Relaxed structures: C2H4S2

Hydrostatic pressure was applied to C2H4S2. The atoms and the lattice relaxed at each pressure.

C2H4S2 (Pna21), relaxed in r2SCAN+D4 (our DFT code):
{"group": "Pna2_1", "cell": {"a": 12.352, "b": 4.047, "c": 8.897}, "sites": [["C", "4a", 0.1014, 0.1232, 0.8313], ["C", "4a", 0.1653, 0.1993, 0.6927], ["H", "4a", 0.0146, 0.1085, 0.8095], ["H", "4a", 0.1156, 0.3188, 0.914], ["H", "4a", 0.1295, 0.895, 0.8829], ["H", "4a", 0.1631, 0.4436, 0.4502], ["S", "4a", 0.0871, 0.3913, 0.558], ["S", "4a", 0.2052, 0.6157, 0.177]]}

C2H4S2 (Pna21), relaxed in vdW-DF (SIESTA):
{"group": "Pna2_1", "cell": {"a": 12.744, "b": 4.156, "c": 9.245}, "sites": [["C", "4a", 0.1017, 0.1065, 0.8286], ["C", "4a", 0.1664, 0.1944, 0.6939], ["H", "4a", 0.0163, 0.0707, 0.8026], ["H", "4a", 0.1085, 0.3067, 0.91], ["H", "4a", 0.1339, 0.885, 0.8811], ["H", "4a", 0.1635, 0.4467, 0.4575], ["S", "4a", 0.0872, 0.3818, 0.5606], ["S", "4a", 0.2044, 0.627, 0.1813]]}

C2H4S2 (Pna21), at 1.5 GPa, relaxed in HSE06+D3 (VASP):
{"group": "Pna2_1", "cell": {"a": 11.851, "b": 3.845, "c": 8.759}, "sites": [["C", "4a", 0.1011, 0.1029, 0.8321], ["C", "4a", 0.1673, 0.1879, 0.6922], ["H", "4a", 0.0109, 0.0813, 0.8092], ["H", "4a", 0.1143, 0.3073, 0.9173], ["H", "4a", 0.1316, 0.8644, 0.8844], ["H", "4a", 0.1628, 0.4417, 0.4459], ["S", "4a", 0.0857, 0.3845, 0.5571], ["S", "4a", 0.1981, 0.6081, 0.1773]]}

C2H4S2 (Pna21), at 1.5 GPa, relaxed in rVV10 (our DFT code):
{"group": "Pna2_1", "cell": {"a": 11.744, "b": 3.765, "c": 8.769}, "sites": [["C", "4a", 0.0996, 0.1089, 0.8334], ["C", "4a", 0.1662, 0.1929, 0.692], ["H", "4a", 0.0077, 0.0877, 0.8116], ["H", "4a", 0.1138, 0.3203, 0.9183], ["H", "4a", 0.1306, 0.8651, 0.8871], ["H", "4a", 0.1607, 0.4543, 0.441], ["S", "4a", 0.0828, 0.4009, 0.556], ["S", "4a", 0.196, 0.6079, 0.1763]]}

C2H4S2 (Pna21), at 1.5 GPa, relaxed in r2SCAN+D3(BJ) (our DFT code):
{"group": "Pna2_1", "cell": {"a": 11.783, "b": 3.76, "c": 8.717}, "sites": [["C", "4a", 0.0983, 0.0899, 0.8309], ["C", "4a", 0.1656, 0.1958, 0.6933], ["H", "4a", 0.0078, 0.069, 0.8065], ["H", "4a", 0.1107, 0.2865, 0.9219], ["H", "4a", 0.1297, 0.8406, 0.8773], ["H", "4a", 0.1623, 0.4728, 0.4478], ["S", "4a", 0.0834, 0.4043, 0.558], ["S", "4a", 0.1973, 0.6267, 0.1799]]}

C2H4S2 (Pna21), at 1.5 GPa, relaxed in r2SCAN+D4 (our DFT code):
{"group": "Pna2_1", "cell": {"a": 11.814, "b": 3.777, "c": 8.728}, "sites": [["C", "4a", 0.0987, 0.0948, 0.831], ["C", "4a", 0.1656, 0.1986, 0.6932], ["H", "4a", 0.0083, 0.0746, 0.8072], ["H", "4a", 0.1116, 0.2912, 0.9215], ["H", "4a", 0.1298, 0.8467, 0.8776], ["H", "4a", 0.1622, 0.4729, 0.4477], ["S", "4a", 0.0835, 0.4058, 0.558], ["S", "4a", 0.1977, 0.6289, 0.1794]]}

C2H4S2 (Pna21), at 1.5 GPa, relaxed in vdW-DF (SIESTA):
{"group": "Pna2_1", "cell": {"a": 12.198, "b": 3.885, "c": 9.02}, "sites": [["C", "4a", 0.1005, 0.0875, 0.8301], ["C", "4a", 0.1676, 0.1919, 0.6936], ["H", "4a", 0.0107, 0.0651, 0.8049], ["H", "4a", 0.1123, 0.2841, 0.92], ["H", "4a", 0.1315, 0.839, 0.8758], ["H", "4a", 0.1632, 0.4625, 0.4506], ["S", "4a", 0.0849, 0.3909, 0.5584], ["S", "4a", 0.1969, 0.6288, 0.1822]]}

C2H4S2 (Pna21), at 3 GPa, relaxed in HSE06+D3 (VASP):
{"group": "Pna2_1", "cell": {"a": 11.54, "b": 3.684, "c": 8.649}, "sites": [["C", "4a", 0.0999, 0.0894, 0.8322], ["C", "4a", 0.1676, 0.1908, 0.6924], ["H", "4a", 0.0073, 0.0677, 0.8089], ["H", "4a", 0.1135, 0.293, 0.9225], ["H", "4a", 0.1319, 0.8368, 0.8806], ["H", "4a", 0.1621, 0.4623, 0.4438], ["S", "4a", 0.0837, 0.3969, 0.5568], ["S", "4a", 0.1936, 0.6189, 0.1782]]}

C2H4S2 (Pna21), at 3 GPa, relaxed in rVV10 (our DFT code):
{"group": "Pna2_1", "cell": {"a": 11.507, "b": 3.642, "c": 8.647}, "sites": [["C", "4a", 0.0979, 0.0815, 0.8326], ["C", "4a", 0.1664, 0.191, 0.6928], ["H", "4a", 0.0046, 0.0554, 0.8083], ["H", "4a", 0.1102, 0.2867, 0.9248], ["H", "4a", 0.131, 0.8248, 0.8809], ["H", "4a", 0.1613, 0.4729, 0.4407], ["S", "4a", 0.0818, 0.4116, 0.557], ["S", "4a", 0.1923, 0.6173, 0.1786]]}

C2H4S2 (Pna21), at 3 GPa, relaxed in r2SCAN+D3(BJ) (our DFT code):
{"group": "Pna2_1", "cell": {"a": 11.521, "b": 3.634, "c": 8.599}, "sites": [["C", "4a", 0.0978, 0.0797, 0.8317], ["C", "4a", 0.1661, 0.1955, 0.6932], ["H", "4a", 0.0054, 0.0557, 0.807], ["H", "4a", 0.1101, 0.2782, 0.9258], ["H", "4a", 0.1309, 0.822, 0.8771], ["H", "4a", 0.1619, 0.4813, 0.4435], ["S", "4a", 0.0822, 0.4118, 0.5572], ["S", "4a", 0.1935, 0.6297, 0.18]]}

C2H4S2 (Pna21), at 3 GPa, relaxed in r2SCAN+D4 (our DFT code):
{"group": "Pna2_1", "cell": {"a": 11.585, "b": 3.633, "c": 8.599}, "sites": [["C", "4a", 0.0995, 0.0875, 0.8318], ["C", "4a", 0.1662, 0.2092, 0.6931], ["H", "4a", 0.007, 0.0736, 0.8101], ["H", "4a", 0.1158, 0.2749, 0.9288], ["H", "4a", 0.1307, 0.8219, 0.8713], ["H", "4a", 0.1599, 0.4954, 0.4434], ["S", "4a", 0.0809, 0.416, 0.5564], ["S", "4a", 0.1936, 0.6565, 0.1807]]}

C2H4S2 (Pna21), at 3 GPa, relaxed in vdW-DF (SIESTA):
{"group": "Pna2_1", "cell": {"a": 11.894, "b": 3.744, "c": 8.877}, "sites": [["C", "4a", 0.0999, 0.0758, 0.8311], ["C", "4a", 0.1683, 0.1894, 0.6935], ["H", "4a", 0.008, 0.0504, 0.8052], ["H", "4a", 0.1114, 0.2758, 0.9239], ["H", "4a", 0.1326, 0.8182, 0.8762], ["H", "4a", 0.1635, 0.4704, 0.446], ["S", "4a", 0.084, 0.3975, 0.5572], ["S", "4a", 0.1926, 0.6281, 0.1825]]}

C2H4S2 (Pna21), at 4.5 GPa, relaxed in HSE06+D3 (VASP):
{"group": "Pna2_1", "cell": {"a": 11.331, "b": 3.577, "c": 8.553}, "sites": [["C", "4a", 0.0997, 0.0846, 0.8329], ["C", "4a", 0.1679, 0.1967, 0.6922], ["H", "4a", 0.0054, 0.0636, 0.8099], ["H", "4a", 0.1145, 0.2864, 0.9268], ["H", "4a", 0.1326, 0.8217, 0.8782], ["H", "4a", 0.1614, 0.4778, 0.441], ["S", "4a", 0.0823, 0.4093, 0.5564], ["S", "4a", 0.1904, 0.6299, 0.1783]]}

C2H4S2 (Pna21), at 4.5 GPa, relaxed in rVV10 (our DFT code):
{"group": "Pna2_1", "cell": {"a": 11.366, "b": 3.549, "c": 8.562}, "sites": [["C", "4a", 0.0988, 0.0775, 0.8329], ["C", "4a", 0.1669, 0.2006, 0.6926], ["H", "4a", 0.0042, 0.052, 0.8096], ["H", "4a", 0.1124, 0.2779, 0.9294], ["H", "4a", 0.133, 0.8104, 0.8767], ["H", "4a", 0.1603, 0.4958, 0.4388], ["S", "4a", 0.0802, 0.4219, 0.556], ["S", "4a", 0.1892, 0.6426, 0.1797]]}

C2H4S2 (Pna21), at 4.5 GPa, relaxed in r2SCAN+D3(BJ) (our DFT code):
{"group": "Pna2_1", "cell": {"a": 11.361, "b": 3.539, "c": 8.497}, "sites": [["C", "4a", 0.099, 0.0767, 0.8326], ["C", "4a", 0.1666, 0.2054, 0.693], ["H", "4a", 0.005, 0.0541, 0.8092], ["H", "4a", 0.1133, 0.2705, 0.9308], ["H", "4a", 0.1328, 0.8075, 0.8733], ["H", "4a", 0.1601, 0.5011, 0.4398], ["S", "4a", 0.0802, 0.422, 0.556], ["S", "4a", 0.1903, 0.653, 0.1809]]}

C2H4S2 (Pna21), at 4.5 GPa, relaxed in r2SCAN+D4 (our DFT code):
{"group": "Pna2_1", "cell": {"a": 11.395, "b": 3.545, "c": 8.505}, "sites": [["C", "4a", 0.0994, 0.0792, 0.8325], ["C", "4a", 0.1665, 0.21, 0.6931], ["H", "4a", 0.0054, 0.0628, 0.8105], ["H", "4a", 0.1156, 0.2666, 0.932], ["H", "4a", 0.132, 0.8069, 0.8703], ["H", "4a", 0.1596, 0.5044, 0.4401], ["S", "4a", 0.08, 0.4225, 0.5558], ["S", "4a", 0.1908, 0.662, 0.1813]]}

C2H4S2 (Pna21), at 4.5 GPa, relaxed in vdW-DF (SIESTA):
{"group": "Pna2_1", "cell": {"a": 11.704, "b": 3.641, "c": 8.757}, "sites": [["C", "4a", 0.1005, 0.0702, 0.832], ["C", "4a", 0.1689, 0.1948, 0.6932], ["H", "4a", 0.0071, 0.0456, 0.8069], ["H", "4a", 0.1132, 0.2679, 0.9286], ["H", "4a", 0.1341, 0.803, 0.874], ["H", "4a", 0.1624, 0.4845, 0.442], ["S", "4a", 0.0828, 0.4059, 0.556], ["S", "4a", 0.1894, 0.6422, 0.1829]]}
